Relaxed structures: Ge3Si3N8

In Ge3Si3N8, one N atom in 16 (next to 3 Si) was replaced by O or S. All runs used one cell of 28 atoms, in which the atoms and the lattice relaxed.

S substituting for N (next to 3 Si) in Ge3Si3N8 (R3), 1 in 16, relaxed in PBEsol (Quantum ESPRESSO):
{"group": "R3", "cell": {"a": 9.593, "c": 11.576}, "sites": [["Ge", "9b", 0.0427, 0.2089, 0.4599], ["Ge", "9b", 0.0508, 0.2107, 0.9564], ["N", "3a", 0, 0, 0.2219], ["N", "3a", 0, 0, 0.474], ["N", "3a", 0, 0, 0.98], ["N", "9b", 0.0027, 0.5384, 0.505], ["N", "9b", 0.0113, 0.4803, 0.2618], ["N", "9b", 0.0222, 0.4828, 0.7652], ["N", "9b", 0.0255, 0.5484, 0.0042], ["S", "3a", 0, 0, 0.7305], ["Si", "9b", 0.045, 0.8426, 0.207], ["Si", "9b", 0.0467, 0.8002, 0.7052]]}
